Relaxed structures: Y4Au3Al

In Y4Au3Al, one Au atom in 12 (site 1 of 3) was replaced by Zn or Cd. All runs used one cell of 32 atoms, in which the atoms and the lattice relaxed.

Y4Au3Al (Pmm2), relaxed in r2SCAN+SOC:
{"group": "Pmm2", "cell": {"a": 3.795, "b": 4.526, "c": 11.161}, "sites": [["Al", "1c", 0.5, 0, 0.0749], ["Au", "1a", 0, 0, 0.5612], ["Au", "1b", 0, 0.5, 0.7324], ["Au", "1d", 0.5, 0.5, 0.2224], ["Y", "1a", 0, 0, 0.2946], ["Y", "1b", 0, 0.5, 0.0014], ["Y", "1c", 0.5, 0, 0.7834], ["Y", "1d", 0.5, 0.5, 0.5076]]}

Zn substituting for Au (site 1 of 3) in Y4Au3Al (Pmm2), 1 in 12, relaxed in r2SCAN:
{"group": "Fmm2", "cell": {"a": 9.142, "b": 15.111, "c": 22.297}, "sites": [["Al", "16e", 0.2497, 0.1242, 0.4631], ["Au", "4a", 0, 0, 0.6342], ["Au", "8b", 0.25, 0.25, 0.2199], ["Au", "8c", 0, 0.1238, 0.8881], ["Au", "8c", 0, 0.1243, 0.3886], ["Au", "8c", 0, 0.2472, 0.1341], ["Au", "8d", 0.2425, 0, 0.2164], ["Y", "4a", 0, 0, 0.5001], ["Y", "4a", 0, 0, 0.9994], ["Y", "8b", 0.25, 0.25, 0.3532], ["Y", "8c", 0, 0.1241, 0.7454], ["Y", "8c", 0, 0.1264, 0.2477], ["Y", "8c", 0, 0.2493, 0.9992], ["Y", "8d", 0.2499, 0, 0.8515], ["Y", "16e", 0.2474, 0.1259, 0.608], ["Zn", "4a", 0, 0, 0.1372]]}

Zn substituting for Au (site 1 of 3) in Y4Au3Al (Pmm2), 1 in 12, relaxed in PBEsol:
{"group": "Fmm2", "cell": {"a": 9.106, "b": 14.783, "c": 22.115}, "sites": [["Al", "16e", 0.2496, 0.1236, 0.463], ["Au", "4a", 0, 0, 0.6353], ["Au", "8b", 0.25, 0.25, 0.2191], ["Au", "8c", 0, 0.124, 0.3886], ["Au", "8c", 0, 0.1241, 0.8882], ["Au", "8c", 0, 0.2471, 0.1348], ["Au", "8d", 0.2427, 0, 0.2158], ["Y", "4a", 0, 0, 0.0005], ["Y", "4a", 0, 0, 0.5014], ["Y", "8b", 0.25, 0.25, 0.3525], ["Y", "8c", 0, 0.1244, 0.7458], ["Y", "8c", 0, 0.1263, 0.2483], ["Y", "8c", 0, 0.2494, 0], ["Y", "8d", 0.2495, 0, 0.8507], ["Y", "16e", 0.2476, 0.126, 0.6072], ["Zn", "4a", 0, 0, 0.1378]]}

Cd substituting for Au (site 1 of 3) in Y4Au3Al (Pmm2), 1 in 12, relaxed in r2SCAN:
{"group": "Fmm2", "cell": {"a": 9.185, "b": 15.111, "c": 22.373}, "sites": [["Al", "16e", 0.2472, 0.1254, 0.4632], ["Au", "4a", 0, 0, 0.6341], ["Au", "8b", 0.25, 0.25, 0.2201], ["Au", "8c", 0, 0.1256, 0.8879], ["Au", "8c", 0, 0.1257, 0.3884], ["Au", "8c", 0, 0.2428, 0.1347], ["Au", "8d", 0.247, 0, 0.2181], ["Cd", "4a", 0, 0, 0.1338], ["Y", "4a", 0, 0, 0.4988], ["Y", "4a", 0, 0, 0.9941], ["Y", "8b", 0.25, 0.25, 0.353], ["Y", "8c", 0, 0.1249, 0.746], ["Y", "8c", 0, 0.1267, 0.249], ["Y", "8c", 0, 0.2476, 0], ["Y", "8d", 0.2498, 0, 0.3523], ["Y", "16e", 0.2386, 0.128, 0.6078]]}

Cd substituting for Au (site 1 of 3) in Y4Au3Al (Pmm2), 1 in 12, relaxed in PBEsol:
{"group": "Fmm2", "cell": {"a": 9.151, "b": 14.787, "c": 22.179}, "sites": [["Al", "16e", 0.2469, 0.126, 0.4632], ["Au", "4a", 0, 0, 0.6352], ["Au", "8b", 0.25, 0.25, 0.2192], ["Au", "8c", 0, 0.1256, 0.3885], ["Au", "8c", 0, 0.1262, 0.8879], ["Au", "8c", 0, 0.242, 0.1356], ["Au", "8d", 0.2471, 0, 0.2175], ["Cd", "4a", 0, 0, 0.1341], ["Y", "4a", 0, 0, 0.5], ["Y", "4a", 0, 0, 0.9944], ["Y", "8b", 0.25, 0.25, 0.352], ["Y", "8c", 0, 0.1252, 0.7461], ["Y", "8c", 0, 0.1263, 0.2496], ["Y", "8c", 0, 0.2474, 0.0012], ["Y", "8d", 0.2496, 0, 0.8517], ["Y", "16e", 0.2384, 0.1278, 0.6072]]}

Cd substituting for Au (site 1 of 3) in Y4Au3Al (Pmm2), 1 in 12, relaxed in r2SCAN+SOC:
{"group": "Fmm2", "cell": {"a": 9.102, "b": 15.197, "c": 22.343}, "sites": [["Al", "16e", 0.2469, 0.1255, 0.4627], ["Au", "4a", 0, 0, 0.6343], ["Au", "8b", 0.25, 0.25, 0.22], ["Au", "8c", 0, 0.1257, 0.3887], ["Au", "8c", 0, 0.1257, 0.8884], ["Au", "8c", 0, 0.2428, 0.1348], ["Au", "8d", 0.2473, 0, 0.218], ["Cd", "4a", 0, 0, 0.1338], ["Y", "4a", 0, 0, 0.4989], ["Y", "4a", 0, 0, 0.9937], ["Y", "8b", 0.25, 0.25, 0.353], ["Y", "8c", 0, 0.125, 0.7462], ["Y", "8c", 0, 0.1266, 0.2489], ["Y", "8c", 0, 0.2473, 0.9999], ["Y", "8d", 0.2499, 0, 0.3523], ["Y", "16e", 0.2381, 0.1282, 0.608]]}
